Relaxed structures: LiSc2TaO6

Biaxial strain was applied to LiSc2TaO6 in the (0001) plane. Positive strain is tensile. Indices refer to the conventional cell of the ordered crystal (R3). The atoms and the rest of the lattice relaxed, so that the only stress is the imposed one.

LiSc2TaO6 (R3), relaxed in optPBE-vdW (VASP):
{"group": "R3", "cell": {"a": 5.323, "c": 14.477}, "sites": [["Li", "3a", 0, 0, 0.9993], ["O", "9b", 0.003, 0.3521, 0.7984], ["O", "9b", 0.0507, 0.6786, 0.2899], ["Sc", "3a", 0, 0, 0.2302], ["Sc", "3a", 0, 0, 0.7288], ["Ta", "3a", 0, 0, 0.5251]]}

LiSc2TaO6 (R3), relaxed in r2SCAN+D3(BJ) (our DFT code):
{"group": "R3", "cell": {"a": 5.261, "c": 14.238}, "sites": [["Li", "3a", 0, 0, 0.0025], ["O", "9b", 0.0046, 0.3549, 0.7977], ["O", "9b", 0.0506, 0.6773, 0.2897], ["Sc", "3a", 0, 0, 0.2303], ["Sc", "3a", 0, 0, 0.729], ["Ta", "3a", 0, 0, 0.5246]]}

LiSc2TaO6 (R3), relaxed in WC (SIESTA):
{"group": "R3", "cell": {"a": 5.271, "c": 14.166}, "sites": [["Li", "3a", 0, 0, 0.9931], ["O", "9b", 0.012, 0.719, 0.3772], ["O", "9b", 0.0248, 0.3398, 0.5371], ["Sc", "3a", 0, 0, 0.2705], ["Sc", "3a", 0, 0, 0.7689], ["Ta", "3a", 0, 0, 0.4762]]}

LiSc2TaO6 (R3), +0.75% biaxial strain in the (0001) plane, relaxed in HSE06 (our DFT code):
{"group": "R3", "cell": {"a": 5.316, "c": 14.341}, "sites": [["Li", "3a", 0, 0, 0.9909], ["O", "9b", 0.0145, 0.3337, 0.1341], ["O", "9b", 0.0567, 0.684, 0.2902], ["Sc", "3a", 0, 0, 0.2292], ["Sc", "3a", 0, 0, 0.7293], ["Ta", "3a", 0, 0, 0.5259]]}

LiSc2TaO6 (R3), +0.75% biaxial strain in the (0001) plane, relaxed in PBEsol (our DFT code):
{"group": "R3", "cell": {"a": 5.302, "c": 14.186}, "sites": [["Li", "3a", 0, 0, 0.0003], ["O", "9b", 0.0036, 0.3529, 0.7982], ["O", "9b", 0.0551, 0.6824, 0.2899], ["Sc", "3a", 0, 0, 0.2299], ["Sc", "3a", 0, 0, 0.7294], ["Ta", "3a", 0, 0, 0.5246]]}

LiSc2TaO6 (R3), +0.75% biaxial strain in the (0001) plane, relaxed in r2SCAN (our DFT code):
{"group": "R3", "cell": {"a": 5.318, "c": 14.271}, "sites": [["Li", "3a", 0, 0, 0.9981], ["O", "9b", 0.0016, 0.3514, 0.7989], ["O", "9b", 0.0548, 0.6818, 0.2898], ["Sc", "3a", 0, 0, 0.2299], ["Sc", "3a", 0, 0, 0.7294], ["Ta", "3a", 0, 0, 0.5249]]}

LiSc2TaO6 (R3), +0.75% biaxial strain in the (0001) plane, relaxed in optPBE-vdW (VASP):
{"group": "R3", "cell": {"a": 5.363, "c": 14.412}, "sites": [["Li", "3a", 0, 0, 0.0019], ["O", "9b", 0.014, 0.7196, 0.3767], ["O", "9b", 0.0179, 0.3352, 0.5347], ["Sc", "3a", 0, 0, 0.2707], ["Sc", "3a", 0, 0, 0.7698], ["Ta", "3a", 0, 0, 0.475]]}

LiSc2TaO6 (R3), +0.75% biaxial strain in the (0001) plane, relaxed in r2SCAN+D3(BJ) (our DFT code):
{"group": "R3", "cell": {"a": 5.3, "c": 14.173}, "sites": [["Li", "3a", 0, 0, 0.0013], ["O", "9b", 0.0034, 0.3541, 0.7979], ["O", "9b", 0.053, 0.6795, 0.2897], ["Sc", "3a", 0, 0, 0.2302], ["Sc", "3a", 0, 0, 0.7296], ["Ta", "3a", 0, 0, 0.5245]]}

LiSc2TaO6 (R3), +0.75% biaxial strain in the (0001) plane, relaxed in WC (SIESTA):
{"group": "R3", "cell": {"a": 5.311, "c": 14.096}, "sites": [["Li", "3a", 0, 0, 0.0062], ["O", "9b", 0.0054, 0.3575, 0.7964], ["O", "9b", 0.0548, 0.6809, 0.2895], ["Sc", "3a", 0, 0, 0.2311], ["Sc", "3a", 0, 0, 0.73], ["Ta", "3a", 0, 0, 0.5236]]}

LiSc2TaO6 (R3), +1.5% biaxial strain in the (0001) plane, relaxed in HSE06 (our DFT code):
{"group": "R3", "cell": {"a": 5.355, "c": 14.28}, "sites": [["Li", "3a", 0, 0, 0.9899], ["O", "9b", 0.0148, 0.3349, 0.1343], ["O", "9b", 0.059, 0.686, 0.2902], ["Sc", "3a", 0, 0, 0.2292], ["Sc", "3a", 0, 0, 0.7298], ["Ta", "3a", 0, 0, 0.5257]]}

LiSc2TaO6 (R3), +1.5% biaxial strain in the (0001) plane, relaxed in PBEsol (our DFT code):
{"group": "R3", "cell": {"a": 5.342, "c": 14.122}, "sites": [["Li", "3a", 0, 0, 0.9993], ["O", "9b", 0.0024, 0.352, 0.7984], ["O", "9b", 0.0575, 0.6846, 0.29], ["Sc", "3a", 0, 0, 0.2299], ["Sc", "3a", 0, 0, 0.7299], ["Ta", "3a", 0, 0, 0.5244]]}

LiSc2TaO6 (R3), +1.5% biaxial strain in the (0001) plane, relaxed in r2SCAN (our DFT code):
{"group": "R3", "cell": {"a": 5.357, "c": 14.208}, "sites": [["Li", "3a", 0, 0, 0.0028], ["O", "9b", 0.0172, 0.3338, 0.5343], ["O", "9b", 0.0173, 0.7239, 0.3768], ["Sc", "3a", 0, 0, 0.2701], ["Sc", "3a", 0, 0, 0.7702], ["Ta", "3a", 0, 0, 0.4753]]}

LiSc2TaO6 (R3), +1.5% biaxial strain in the (0001) plane, relaxed in optPBE-vdW (VASP):
{"group": "R3", "cell": {"a": 5.403, "c": 14.348}, "sites": [["Li", "3a", 0, 0, 0.0029], ["O", "9b", 0.0159, 0.7219, 0.3766], ["O", "9b", 0.017, 0.334, 0.5345], ["Sc", "3a", 0, 0, 0.2702], ["Sc", "3a", 0, 0, 0.7698], ["Ta", "3a", 0, 0, 0.4752]]}

LiSc2TaO6 (R3), +1.5% biaxial strain in the (0001) plane, relaxed in r2SCAN+D3(BJ) (our DFT code):
{"group": "R3", "cell": {"a": 5.34, "c": 14.109}, "sites": [["Li", "3a", 0, 0, 0.0004], ["O", "9b", 0.0023, 0.3533, 0.798], ["O", "9b", 0.0554, 0.6817, 0.2898], ["Sc", "3a", 0, 0, 0.2302], ["Sc", "3a", 0, 0, 0.7301], ["Ta", "3a", 0, 0, 0.5243]]}

LiSc2TaO6 (R3), +1.5% biaxial strain in the (0001) plane, relaxed in WC (SIESTA):
{"group": "R3", "cell": {"a": 5.35, "c": 14.031}, "sites": [["Li", "3a", 0, 0, 0.9948], ["O", "9b", 0.0165, 0.7239, 0.3771], ["O", "9b", 0.0233, 0.3376, 0.5368], ["Sc", "3a", 0, 0, 0.2694], ["Sc", "3a", 0, 0, 0.7688], ["Ta", "3a", 0, 0, 0.4767]]}

LiSc2TaO6 (R3), +2.25% biaxial strain in the (0001) plane, relaxed in HSE06 (our DFT code):
{"group": "R3", "cell": {"a": 5.395, "c": 14.221}, "sites": [["Li", "3a", 0, 0, 0.9892], ["O", "9b", 0.0151, 0.3361, 0.1345], ["O", "9b", 0.0612, 0.688, 0.2902], ["Sc", "3a", 0, 0, 0.2293], ["Sc", "3a", 0, 0, 0.7302], ["Ta", "3a", 0, 0, 0.5255]]}

LiSc2TaO6 (R3), +2.25% biaxial strain in the (0001) plane, relaxed in PBEsol (our DFT code):
{"group": "R3", "cell": {"a": 5.381, "c": 14.059}, "sites": [["Li", "3a", 0, 0, 0.9985], ["O", "9b", 0.0013, 0.3512, 0.7985], ["O", "9b", 0.06, 0.6868, 0.29], ["Sc", "3a", 0, 0, 0.2299], ["Sc", "3a", 0, 0, 0.7303], ["Ta", "3a", 0, 0, 0.5241]]}

LiSc2TaO6 (R3), +2.25% biaxial strain in the (0001) plane, relaxed in r2SCAN (our DFT code):
{"group": "R3", "cell": {"a": 5.397, "c": 14.148}, "sites": [["Li", "3a", 0, 0, 0.0036], ["O", "9b", 0.0008, 0.3504, 0.2008], ["O", "9b", 0.0194, 0.7262, 0.3768], ["Sc", "3a", 0, 0, 0.2697], ["Sc", "3a", 0, 0, 0.7702], ["Ta", "3a", 0, 0, 0.4755]]}

LiSc2TaO6 (R3), +2.25% biaxial strain in the (0001) plane, relaxed in optPBE-vdW (VASP):
{"group": "R3", "cell": {"a": 5.443, "c": 14.286}, "sites": [["Li", "3a", 0, 0, 0.9963], ["O", "9b", 0.0167, 0.3339, 0.1323], ["O", "9b", 0.0574, 0.6846, 0.2901], ["Sc", "3a", 0, 0, 0.2302], ["Sc", "3a", 0, 0, 0.7303], ["Ta", "3a", 0, 0, 0.5245]]}

LiSc2TaO6 (R3), +2.25% biaxial strain in the (0001) plane, relaxed in r2SCAN+D3(BJ) (our DFT code):
{"group": "R3", "cell": {"a": 5.379, "c": 14.047}, "sites": [["Li", "3a", 0, 0, 0.9996], ["O", "9b", 0.0011, 0.3525, 0.7982], ["O", "9b", 0.0578, 0.6838, 0.2898], ["Sc", "3a", 0, 0, 0.2302], ["Sc", "3a", 0, 0, 0.7306], ["Ta", "3a", 0, 0, 0.524]]}

LiSc2TaO6 (R3), +2.25% biaxial strain in the (0001) plane, relaxed in WC (SIESTA):
{"group": "R3", "cell": {"a": 5.39, "c": 13.962}, "sites": [["Li", "3a", 0, 0, 0.0046], ["O", "9b", 0.0031, 0.3559, 0.7966], ["O", "9b", 0.0595, 0.6852, 0.2896], ["Sc", "3a", 0, 0, 0.2312], ["Sc", "3a", 0, 0, 0.7311], ["Ta", "3a", 0, 0, 0.5231]]}

LiSc2TaO6 (R3), +2.25% biaxial strain in the (0001) plane, other dimensions held, relaxed in HSE06 (our DFT code):
{"group": "R3", "cell": {"a": 5.395, "c": 14.406}, "sites": [["Li", "3a", 0, 0, 0.9834], ["O", "9b", 0.0134, 0.3381, 0.1361], ["O", "9b", 0.0623, 0.6897, 0.2905], ["Sc", "3a", 0, 0, 0.229], ["Sc", "3a", 0, 0, 0.7297], ["Ta", "3a", 0, 0, 0.5265]]}

LiSc2TaO6 (R3), +2.25% biaxial strain in the (0001) plane, other dimensions held, relaxed in PBEsol (our DFT code):
{"group": "R3", "cell": {"a": 5.381, "c": 14.253}, "sites": [["Li", "3a", 0, 0, 0.9932], ["O", "9b", 0.0148, 0.3342, 0.1335], ["O", "9b", 0.0611, 0.6888, 0.2902], ["Sc", "3a", 0, 0, 0.2294], ["Sc", "3a", 0, 0, 0.7296], ["Ta", "3a", 0, 0, 0.5251]]}

LiSc2TaO6 (R3), +2.25% biaxial strain in the (0001) plane, other dimensions held, relaxed in r2SCAN (our DFT code):
{"group": "R3", "cell": {"a": 5.397, "c": 14.336}, "sites": [["Li", "3a", 0, 0, 0.0087], ["O", "9b", 0.0028, 0.3487, 0.1992], ["O", "9b", 0.0212, 0.7273, 0.3766], ["Sc", "3a", 0, 0, 0.2703], ["Sc", "3a", 0, 0, 0.7706], ["Ta", "3a", 0, 0, 0.4746]]}

LiSc2TaO6 (R3), +2.25% biaxial strain in the (0001) plane, other dimensions held, relaxed in optPBE-vdW (VASP):
{"group": "R3", "cell": {"a": 5.443, "c": 14.477}, "sites": [["Li", "3a", 0, 0, 0.9914], ["O", "9b", 0.0151, 0.3359, 0.1338], ["O", "9b", 0.0584, 0.6864, 0.2902], ["Sc", "3a", 0, 0, 0.2299], ["Sc", "3a", 0, 0, 0.7296], ["Ta", "3a", 0, 0, 0.5254]]}

LiSc2TaO6 (R3), +2.25% biaxial strain in the (0001) plane, other dimensions held, relaxed in r2SCAN+D3(BJ) (our DFT code):
{"group": "R3", "cell": {"a": 5.379, "c": 14.238}, "sites": [["Li", "3a", 0, 0, 0.9952], ["O", "9b", 0.0164, 0.3342, 0.133], ["O", "9b", 0.0589, 0.6858, 0.29], ["Sc", "3a", 0, 0, 0.2296], ["Sc", "3a", 0, 0, 0.7299], ["Ta", "3a", 0, 0, 0.5249]]}

LiSc2TaO6 (R3), +2.25% biaxial strain in the (0001) plane, other dimensions held, relaxed in WC (SIESTA):
{"group": "R3", "cell": {"a": 5.39, "c": 14.166}, "sites": [["Li", "3a", 0, 0, 0.001], ["O", "9b", 0.001, 0.3524, 0.798], ["O", "9b", 0.0609, 0.6875, 0.2897], ["Sc", "3a", 0, 0, 0.2305], ["Sc", "3a", 0, 0, 0.7301], ["Ta", "3a", 0, 0, 0.5239]]}
